Relaxed structures: FePS

The amount of Si in FePS was varied, by putting it in place of one P atom in cells of 48, 24 and 12 atoms. In each cell the atoms and the lattice relaxed.

FePS (P21/c), relaxed in r2SCAN+rVV10:
{"group": "P2_1/c", "cell": {"a": 5.486, "b": 5.477, "c": 5.531, "beta": 111.18}, "sites": [["Fe", "4e", 0.2234, 0.5009, 0.7072], ["P", "4e", 0.3524, 0.1267, 0.6264], ["S", "4e", 0.1596, 0.6257, 0.3159]]}

Si substituting for P in FePS (P21/c), 6.25% Si, relaxed in r2SCAN:
48
Lattice="-3.512 5.501 -5.1655 3.4988 5.4919 5.1647 7.5082 -0.0086 -5.1848" pbc="T T T"
Si 4.696 6.2 -7.088
Fe 1.165 5.493 -6.238
Fe 6.732 5.472 -6.232
S 3.235 4.798 -6.122
P 5.824 3.441 -5.839
P 5.799 8.928 -5.847
P 3.686 2.048 -4.522
P 3.676 7.543 -4.549
S 6.286 0.678 -4.211
S 0.737 6.181 -4.216
S 6.25 6.174 -4.247
Fe -2.687 5.485 -4.146
Fe 2.8 5.485 -4.095
Fe 0.176 2.746 -3.651
Fe 5.684 2.747 -3.663
Fe 0.174 8.239 -3.657
Fe 5.675 8.236 -3.675
S 7.743 8.928 -3.561
S 2.243 3.429 -3.54
S 7.753 3.428 -3.545
S 2.243 8.925 -3.544
P 4.809 10.293 -3.25
P -0.717 4.816 -3.232
P 4.812 4.798 -3.25
P 2.687 0.691 -1.938
P 2.684 6.189 -1.936
P 8.19 6.187 -1.94
S -0.251 2.057 -1.63
S 5.257 2.057 -1.636
S -0.261 7.543 -1.631
S 5.245 7.556 -1.648
Fe 1.818 2.745 -1.518
Fe 7.292 2.784 -1.533
Fe 1.81 8.241 -1.522
Fe 7.311 8.235 -1.53
Fe 4.683 5.501 -1.081
Fe 10.19 5.481 -1.098
S 1.264 4.805 -0.95
S 6.75 4.82 -0.962
S 1.24 10.296 -0.97
P 3.818 3.437 -0.661
P 3.804 8.935 -0.66
P 1.681 2.044 0.655
P 1.674 7.547 0.654
S 4.249 6.181 0.944
Fe 0.82 5.492 1.075
Fe 6.316 5.492 1.058
P 2.815 4.795 1.923

Si substituting for P in FePS (P21/c), 12.5% Si, spin-polarized, relaxed in r2SCAN:
24
Lattice="3.519 -0.0102 5.1775 -5.5311 5.516 0.001 -5.5129 -5.4977 0.0104" pbc="T T T"
P -3.85 2.054 0.638
P -3.826 -3.445 0.668
S -6.782 0.701 0.96
S -1.229 0.681 0.965
Fe -10.213 0.016 1.065
Fe -4.717 0.004 1.084
Fe -1.823 -2.754 1.521
Fe -1.842 2.755 1.504
S -5.287 -2.045 1.618
S -5.283 3.461 1.64
P -2.699 -0.695 1.939
P -8.237 -0.666 1.961
P -4.824 0.712 3.247
Si 0.751 0.661 3.291
S -2.294 2.057 3.531
S -2.239 -3.46 3.551
Fe -5.75 -2.726 3.628
Fe -5.705 2.764 3.67
Fe -2.835 -0.001 4.107
Fe 2.76 -0.025 4.128
S -0.761 -0.701 4.24
S -6.224 -0.649 4.26
P -3.69 -2.067 4.512
P -3.702 3.465 4.536

Si substituting for P in FePS (P21/c), 12.5% Si, spin-polarized, relaxed in PBEsol:
24
Lattice="3.4522 -0.0037 5.0954 -5.4795 5.4625 0.044 -5.4588 -5.4417 0.0378" pbc="T T T"
P -3.792 2.026 0.646
P -3.787 -3.429 0.675
S -6.717 0.709 0.995
S -1.225 0.691 0.961
Fe -10.122 0.008 1.092
Fe -4.674 0.003 1.093
Fe -1.812 -2.724 1.521
Fe -1.819 2.729 1.524
S -5.234 -2.017 1.656
S -5.236 3.436 1.659
P -2.692 -0.697 1.943
P -8.17 -0.682 1.986
P -4.789 0.72 3.232
Si 0.676 0.718 3.224
S -2.255 -3.429 3.52
S -2.26 2.034 3.524
Fe -5.702 -2.672 3.642
Fe -5.682 2.735 3.657
Fe -2.828 0.008 4.094
Fe 2.693 -0.019 4.066
S -6.211 -0.664 4.218
S -0.781 -0.704 4.192
P -3.707 -2.021 4.501
P -3.708 3.445 4.505

Si substituting for P in FePS (P21/c), 12.5% Si, spin-polarized, relaxed in r2SCAN+rVV10:
24
Lattice="3.505 -0.0099 5.1585 -5.5169 5.5027 0.0065 -5.4986 -5.4845 0.0153" pbc="T T T"
P -3.84 2.048 0.637
P -3.816 -3.439 0.668
S -6.765 0.701 0.965
S -1.227 0.68 0.965
Fe -10.187 0.015 1.07
Fe -4.706 0.004 1.084
Fe -1.819 -2.747 1.52
Fe -1.836 2.748 1.505
S -5.274 -2.039 1.617
S -5.269 3.454 1.639
P -2.694 -0.696 1.936
P -8.217 -0.667 1.965
P -4.814 0.712 3.241
Si 0.744 0.664 3.28
S -2.238 -3.453 3.544
S -2.291 2.051 3.525
Fe -5.74 -2.718 3.62
Fe -5.694 2.758 3.663
Fe -2.831 0 4.1
Fe 2.749 -0.024 4.114
S -0.763 -0.7 4.227
S -6.212 -0.649 4.251
P -3.687 -2.06 4.503
P -3.698 3.458 4.527

Si substituting for P in FePS (P21/c), 25% Si, spin-polarized, relaxed in r2SCAN:
12
Lattice="0.0205 -5.5256 0.0106 -5.5436 0.0205 0.0041 2.0095 0.0023 -5.1947" pbc="T T T"
P -1.842 -3.459 -4.543
S 0.785 -4.837 -4.217
Fe -2.715 0.018 -4.13
Fe 0.165 -2.754 -3.681
S -3.299 -2.032 -3.572
P -0.722 -0.674 -3.234
Si -2.747 -4.831 -1.891
S -0.271 -3.473 -1.643
Fe -3.75 -2.727 -1.554
Fe -0.773 -0.019 -1.054
S -4.244 -0.65 -0.916
P -1.69 -2.052 -0.657

Si substituting for P in FePS (P21/c), 25% Si, spin-polarized, relaxed in PBEsol:
12
Lattice="0.0187 -5.4659 -0.0072 -5.4833 0.0188 0.0473 2.028 -0.0135 -5.1417" pbc="T T T"
P -1.762 -3.447 -4.487
S 0.816 -4.786 -4.184
Fe -2.642 -0.007 -4.078
Fe 0.211 -2.74 -3.62
S -3.218 -2.025 -3.484
P -0.683 -0.705 -3.191
Si -2.747 -4.731 -1.875
S -0.238 -3.447 -1.619
Fe -3.696 -2.686 -1.498
Fe -0.771 -0.021 -1.027
S -4.213 -0.677 -0.898
P -1.696 -2.026 -0.641

Si substituting for P in FePS (P21/c), 25% Si, spin-polarized, relaxed in r2SCAN+rVV10:
12
Lattice="0.0204 -5.5122 0.0092 -5.5289 0.0203 0.0131 2.0126 0.0011 -5.1801" pbc="T T T"
P -1.83 -3.453 -4.528
S 0.79 -4.826 -4.203
Fe -2.7 0.016 -4.113
Fe 0.173 -2.749 -3.665
S -3.282 -2.027 -3.555
P -0.713 -0.677 -3.221
Si -2.74 -4.815 -1.882
S -0.268 -3.467 -1.637
Fe -3.741 -2.719 -1.546
Fe -0.769 -0.019 -1.048
S -4.231 -0.65 -0.908
P -1.686 -2.046 -0.653
